Relaxed structures: Hf6VSb2

One point defect at a time was put into Hf6VSb2: Sb vacancy; Hf-on-Sb antisite; C interstitial. The perfect cell has 27 atoms. Its lattice was held, and the atoms relaxed.

Hf6VSb2 (P31m), relaxed in r2SCAN:
{"group": "P31m", "cell": {"a": 7.674, "c": 3.721}, "sites": [["Hf", "3c", 0, 0.3934, 0], ["Hf", "3c", 0, 0.7576, 0.5], ["Sb", "2b", "1/3", "2/3", 0.4999], ["V", "1a", 0, 0, 0.0002]]}

Hf6VSb2 (P31m), relaxed in PBEsol:
{"group": "P31m", "cell": {"a": 7.636, "c": 3.661}, "sites": [["Hf", "3c", 0, 0.2439, 0.5], ["Hf", "3c", 0, 0.6072, 0], ["Sb", "2b", "1/3", "2/3", 0.5001], ["V", "1a", 0, 0, 0.9998]]}

A neutral Sb vacancy in Hf6VSb2 (P31m), 27-atom cell, relaxed in r2SCAN:
{"group": "R3", "cell": {"a": 13.292, "c": 11.163}, "sites": [["Hf", "9b", 0.0718, 0.8657, 0.3368], ["Hf", "9b", 0.0719, 0.869, 0.6666], ["Hf", "9b", 0.0741, 0.8659, 0.9964], ["Hf", "9b", 0.1601, 0.4139, 0.4983], ["Hf", "9b", 0.1613, 0.4143, 0.1678], ["Hf", "9b", 0.1711, 0.4293, 0.8337], ["Sb", "3a", 0, 0, 0.4953], ["Sb", "3a", 0, 0, 0.8396], ["Sb", "9b", 0.0002, 0.666, 0.4999], ["V", "9b", 0.0016, 0.3376, 0.6666]]}

A neutral Sb vacancy in Hf6VSb2 (P31m), 27-atom cell, relaxed in PBEsol:
{"group": "R3", "cell": {"a": 13.227, "c": 10.983}, "sites": [["Hf", "9b", 0.0721, 0.8663, 0.6699], ["Hf", "9b", 0.0724, 0.8693, 0], ["Hf", "9b", 0.0746, 0.8666, 0.3299], ["Hf", "9b", 0.1613, 0.4144, 0.8317], ["Hf", "9b", 0.1622, 0.4145, 0.5012], ["Hf", "9b", 0.1723, 0.4302, 0.167], ["Sb", "3a", 0, 0, 0.1725], ["Sb", "3a", 0, 0, 0.8291], ["Sb", "9b", 0.0001, 0.6658, 0.8332], ["V", "9b", 0.0017, 0.3375, 0.9999]]}

A neutral Hf-on-Sb antisite in Hf6VSb2 (P31m), 27-atom cell, relaxed in r2SCAN:
{"group": "R3", "cell": {"a": 13.292, "c": 11.163}, "sites": [["Hf", "3a", 0, 0, 0.2007], ["Hf", "9b", 0.0644, 0.8719, 0.0082], ["Hf", "9b", 0.0692, 0.8706, 0.659], ["Hf", "9b", 0.0805, 0.8589, 0.3348], ["Hf", "9b", 0.1622, 0.4167, 0.4962], ["Hf", "9b", 0.1628, 0.4197, 0.8401], ["Hf", "9b", 0.1636, 0.4151, 0.1569], ["Sb", "3a", 0, 0, 0.4841], ["Sb", "3a", 0, 0, 0.8325], ["Sb", "9b", 0.0034, 0.6739, 0.8342], ["V", "9b", 0.0046, 0.3284, 0.6648]]}

A neutral Hf-on-Sb antisite in Hf6VSb2 (P31m), 27-atom cell, relaxed in PBEsol:
{"group": "R3", "cell": {"a": 13.227, "c": 10.983}, "sites": [["Hf", "3a", 0, 0, 0.4972], ["Hf", "9b", 0.0692, 0.8718, 0], ["Hf", "9b", 0.073, 0.8634, 0.3345], ["Hf", "9b", 0.0741, 0.8654, 0.6651], ["Hf", "9b", 0.1619, 0.4148, 0.8327], ["Hf", "9b", 0.1642, 0.4157, 0.4983], ["Hf", "9b", 0.1657, 0.4198, 0.1698], ["Sb", "3a", 0, 0, 0.178], ["Sb", "3a", 0, 0, 0.8244], ["Sb", "9b", 0.0023, 0.6679, 0.8331], ["V", "9b", 0.0007, 0.3304, 0.9999]]}

A neutral C interstitial in Hf6VSb2 (P31m), 27-atom cell, relaxed in r2SCAN:
28
Lattice="7.6743 0 3.7211 -3.8372 6.6462 3.7211 -3.8372 -6.6462 3.7211" pbc="T T T"
Hf 1.773 -0.018 1.617
Hf -0.902 1.526 1.617
Hf -0.937 -1.623 2.034
C -3.219 -5.575 3.669
Hf 4.544 -0.119 3.695
V 0.028 0.049 3.708
Hf 1.47 2.547 3.672
Hf -2.375 3.876 3.695
Hf -2.173 -3.764 3.772
Hf 1.511 -2.614 3.779
Hf -3.019 0.002 3.779
Sb 0.011 -4.468 5.606
Sb -3.874 -2.225 5.606
Sb 3.823 -2.216 5.625
Hf 1.828 -0.023 5.627
Hf -0.934 1.571 5.627
Sb 3.862 2.101 5.561
Sb -3.83 2.203 5.625
Sb -0.112 4.395 5.561
Hf -0.923 -1.598 5.68
Hf 2.933 -5.036 5.762
Hf -5.828 0.022 5.762
V 3.503 6.067 7.254
Hf 1.497 -2.592 7.453
Hf -2.993 0.001 7.453
Hf 1.553 2.69 7.468
V 0.018 0.032 7.558
Hf -1.072 -1.857 8.999

A neutral C interstitial in Hf6VSb2 (P31m), 27-atom cell, relaxed in PBEsol:
28
Lattice="7.6364 0 3.6609 -3.8182 6.6134 3.6609 -3.8182 -6.6134 3.6609" pbc="T T T"
Hf 1.777 -0.011 1.606
Hf -0.898 1.534 1.606
Hf -0.938 -1.626 2.01
C -3.203 -5.548 3.617
Hf 4.53 -0.119 3.635
Hf 1.462 2.531 3.618
Hf -2.368 3.864 3.635
Hf -2.16 -3.742 3.711
Hf 1.501 -2.601 3.714
Hf -3.003 0 3.714
V 0.024 0.042 3.655
Sb 0.015 -4.447 5.519
Sb -3.859 -2.21 5.519
Sb 3.803 -2.21 5.53
Hf 1.836 -0.025 5.531
Hf -0.94 1.578 5.531
Sb 3.844 2.094 5.468
Sb -3.816 2.189 5.53
Sb -0.108 4.376 5.468
Hf -0.925 -1.603 5.587
Hf 2.917 -5.008 5.66
Hf -5.796 0.022 5.66
V 3.483 6.033 7.145
Hf 1.493 -2.581 7.332
Hf -2.982 0.002 7.332
Hf 1.544 2.674 7.34
V 0.016 0.028 7.424
Hf -1.069 -1.851 8.843
